Relaxed structures: NbC

In NbC, one Nb atom in 27 was replaced by Y or Rh. All runs used one cell of 54 atoms, in which the atoms and the lattice relaxed.

Y substituting for Nb in NbC (Fm-3m), 1 in 27, relaxed in r2SCAN (our DFT code):
{"group": "Fm-3m", "cell": {"a": 13.497}, "sites": [["C", "4b", 0, 0, 0.5], ["C", "24e", 0, 0, 0.1736], ["C", "32f", 0.1664, 0.1664, 0.1664], ["C", "48i", 0, 0.1662, 0.3338], ["Nb", "24e", 0, 0, 0.3352], ["Nb", "32f", 0.1676, 0.1676, 0.3324], ["Nb", "48h", 0, 0.1681, 0.1681], ["Y", "4a", 0, 0, 0]]}

Y substituting for Nb in NbC (Fm-3m), 1 in 27, relaxed in PBEsol (our DFT code):
{"group": "Fm-3m", "cell": {"a": 13.399}, "sites": [["C", "4b", 0, 0, 0.5], ["C", "24e", 0, 0, 0.1733], ["C", "32f", 0.1667, 0.1667, 0.1667], ["C", "48i", 0, 0.1663, 0.3337], ["Nb", "24e", 0, 0, 0.3353], ["Nb", "32f", 0.1671, 0.1671, 0.3329], ["Nb", "48h", 0, 0.1678, 0.1678], ["Y", "4a", 0, 0, 0]]}

Y substituting for Nb in NbC (Fm-3m), 1 in 27, relaxed in mBEEF (VASP):
{"group": "Fm-3m", "cell": {"a": 13.418}, "sites": [["C", "4b", 0, 0, 0.5], ["C", "24e", 0, 0, 0.1737], ["C", "32f", 0.1663, 0.1663, 0.1663], ["C", "48i", 0, 0.1661, 0.3339], ["Nb", "24e", 0, 0, 0.3352], ["Nb", "32f", 0.1679, 0.1679, 0.3321], ["Nb", "48h", 0, 0.1683, 0.1683], ["Y", "4a", 0, 0, 0]]}

Y substituting for Nb in NbC (Fm-3m), 1 in 27, relaxed in HSE06 (our DFT code):
{"group": "Fm-3m", "cell": {"a": 13.41}, "sites": [["C", "4b", 0, 0, 0.5], ["C", "24e", 0, 0, 0.1737], ["C", "32f", 0.1659, 0.1659, 0.1659], ["C", "48i", 0, 0.166, 0.334], ["Nb", "24e", 0, 0, 0.3353], ["Nb", "32f", 0.1684, 0.1684, 0.3316], ["Nb", "48h", 0, 0.1682, 0.1682], ["Y", "4a", 0, 0, 0]]}

Rh substituting for Nb in NbC (Fm-3m), 1 in 27, relaxed in r2SCAN (our DFT code):
{"group": "Fm-3m", "cell": {"a": 13.436}, "sites": [["C", "4b", 0, 0, 0.5], ["C", "24e", 0, 0, 0.1665], ["C", "32f", 0.166, 0.166, 0.166], ["C", "48i", 0, 0.1665, 0.3335], ["Nb", "24e", 0, 0, 0.336], ["Nb", "32f", 0.1673, 0.1673, 0.3327], ["Nb", "48h", 0, 0.1667, 0.1667], ["Rh", "4a", 0, 0, 0]]}

Rh substituting for Nb in NbC (Fm-3m), 1 in 27, relaxed in PBEsol (our DFT code):
{"group": "Fm-3m", "cell": {"a": 13.339}, "sites": [["C", "4b", 0, 0, 0.5], ["C", "24e", 0, 0, 0.1655], ["C", "32f", 0.1662, 0.1662, 0.1662], ["C", "48i", 0, 0.1664, 0.3336], ["Nb", "24e", 0, 0, 0.3349], ["Nb", "32f", 0.167, 0.167, 0.333], ["Nb", "48h", 0, 0.167, 0.167], ["Rh", "4a", 0, 0, 0]]}

Rh substituting for Nb in NbC (Fm-3m), 1 in 27, relaxed in mBEEF (VASP):
{"group": "Fm-3m", "cell": {"a": 13.355}, "sites": [["C", "4b", 0, 0, 0.5], ["C", "24e", 0, 0, 0.1661], ["C", "32f", 0.166, 0.166, 0.166], ["C", "48i", 0, 0.1665, 0.3335], ["Nb", "24e", 0, 0, 0.336], ["Nb", "32f", 0.1675, 0.1675, 0.3325], ["Nb", "48h", 0, 0.1668, 0.1668], ["Rh", "4a", 0, 0, 0]]}

Rh substituting for Nb in NbC (Fm-3m), 1 in 27, relaxed in HSE06 (our DFT code):
{"group": "Fm-3m", "cell": {"a": 13.348}, "sites": [["C", "4b", 0, 0, 0.5], ["C", "24e", 0, 0, 0.1657], ["C", "32f", 0.1656, 0.1656, 0.1656], ["C", "48i", 0, 0.1663, 0.3337], ["Nb", "24e", 0, 0, 0.3358], ["Nb", "32f", 0.1681, 0.1681, 0.3319], ["Nb", "48h", 0, 0.167, 0.167], ["Rh", "4a", 0, 0, 0]]}
